Relaxed structures: NbAuAl2

One point defect at a time was put into NbAuAl2: Al vacancy; Al-on-Nb antisite. The perfect cell has 32 atoms. Its lattice was held, and the atoms relaxed.

NbAuAl2 (P4/mmm), relaxed in r2SCAN:
{"group": "P4/mmm", "cell": {"a": 4.14, "c": 3.757}, "sites": [["Al", "2e", 0, 0.5, 0.5], ["Au", "1c", 0.5, 0.5, 0], ["Nb", "1a", 0, 0, 0]]}

NbAuAl2 (P4/mmm), relaxed in PBEsol:
{"group": "P4/mmm", "cell": {"a": 4.126, "c": 3.736}, "sites": [["Al", "2e", 0, 0.5, 0.5], ["Au", "1c", 0.5, 0.5, 0], ["Nb", "1a", 0, 0, 0]]}

NbAuAl2 (P4/mmm), relaxed in r2SCAN+SOC:
{"group": "P4/mmm", "cell": {"a": 4.131, "c": 3.759}, "sites": [["Al", "2e", 0, 0.5, 0.5], ["Au", "1c", 0.5, 0.5, 0], ["Nb", "1a", 0, 0, 0]]}

A neutral Al vacancy in NbAuAl2 (P4/mmm), 32-atom cell, relaxed in r2SCAN:
{"group": "Immm", "cell": {"a": 8.279, "b": 8.279, "c": 15.028}, "sites": [["Al", "2b", 0, 0.5, 0.5], ["Al", "2c", 0, 0, 0.5], ["Al", "2d", 0, 0.5, 0], ["Al", "4i", 0, 0, 0.247], ["Al", "4j", 0, 0.5, 0.2469], ["Al", "8k", 0.25, 0.25, 0.25], ["Al", "8n", 0.2413, 0.2448, 0], ["Au", "8l", 0, 0.243, 0.1241], ["Au", "8l", 0, 0.2494, 0.3744], ["Nb", "8m", 0.246, 0.5, 0.3746], ["Nb", "8m", 0.2499, 0.5, 0.1242]]}

A neutral Al vacancy in NbAuAl2 (P4/mmm), 32-atom cell, relaxed in PBEsol:
{"group": "Immm", "cell": {"a": 8.251, "b": 8.251, "c": 14.942}, "sites": [["Al", "2b", 0, 0.5, 0.5], ["Al", "2c", 0, 0, 0.5], ["Al", "2d", 0, 0.5, 0], ["Al", "4i", 0, 0, 0.2476], ["Al", "4j", 0, 0.5, 0.2472], ["Al", "8k", 0.25, 0.25, 0.25], ["Al", "8n", 0.2408, 0.2442, 0], ["Au", "8l", 0, 0.2422, 0.1235], ["Au", "8l", 0, 0.2494, 0.3751], ["Nb", "8m", 0.2463, 0.5, 0.374], ["Nb", "8m", 0.2497, 0.5, 0.1242]]}

A neutral Al vacancy in NbAuAl2 (P4/mmm), 32-atom cell, relaxed in r2SCAN+SOC:
{"group": "Immm", "cell": {"a": 8.263, "b": 8.263, "c": 15.036}, "sites": [["Al", "2a", 0, 0, 0], ["Al", "2c", 0, 0, 0.5], ["Al", "2d", 0, 0.5, 0], ["Al", "4i", 0, 0, 0.2529], ["Al", "4j", 0, 0.5, 0.253], ["Al", "8k", 0.25, 0.25, 0.25], ["Al", "8n", 0.2406, 0.2552, 0.5], ["Au", "8l", 0, 0.2502, 0.1256], ["Au", "8l", 0, 0.2559, 0.3754], ["Nb", "8m", 0.2467, 0, 0.1252], ["Nb", "8m", 0.2498, 0.5, 0.1241]]}

A neutral Al-on-Nb antisite in NbAuAl2 (P4/mmm), 32-atom cell, relaxed in r2SCAN:
{"group": "I4/mmm", "cell": {"a": 8.279, "c": 15.028}, "sites": [["Al", "2a", 0, 0, 0], ["Al", "16n", 0, 0.251, 0.3763], ["Al", "16n", 0, 0.2518, 0.1253], ["Au", "8f", 0.25, 0.25, 0.25], ["Au", "8h", 0.2403, 0.2403, 0], ["Nb", "2b", 0, 0, 0.5], ["Nb", "4c", 0, 0.5, 0], ["Nb", "4d", 0, 0.5, 0.25], ["Nb", "4e", 0, 0, 0.2502]]}

A neutral Al-on-Nb antisite in NbAuAl2 (P4/mmm), 32-atom cell, relaxed in PBEsol:
{"group": "I4/mmm", "cell": {"a": 8.251, "c": 14.942}, "sites": [["Al", "2a", 0, 0, 0], ["Al", "16n", 0, 0.2509, 0.3764], ["Al", "16n", 0, 0.2515, 0.1254], ["Au", "8f", 0.25, 0.25, 0.25], ["Au", "8h", 0.2414, 0.2414, 0], ["Nb", "2b", 0, 0, 0.5], ["Nb", "4c", 0, 0.5, 0], ["Nb", "4d", 0, 0.5, 0.25], ["Nb", "4e", 0, 0, 0.2506]]}

A neutral Al-on-Nb antisite in NbAuAl2 (P4/mmm), 32-atom cell, relaxed in r2SCAN+SOC:
{"group": "I4/mmm", "cell": {"a": 8.263, "c": 15.036}, "sites": [["Al", "2a", 0, 0, 0], ["Al", "16n", 0, 0.2509, 0.3763], ["Al", "16n", 0, 0.2517, 0.1253], ["Au", "8f", 0.25, 0.25, 0.25], ["Au", "8h", 0.2397, 0.2397, 0], ["Nb", "2b", 0, 0, 0.5], ["Nb", "4c", 0, 0.5, 0], ["Nb", "4d", 0, 0.5, 0.25], ["Nb", "4e", 0, 0, 0.2503]]}
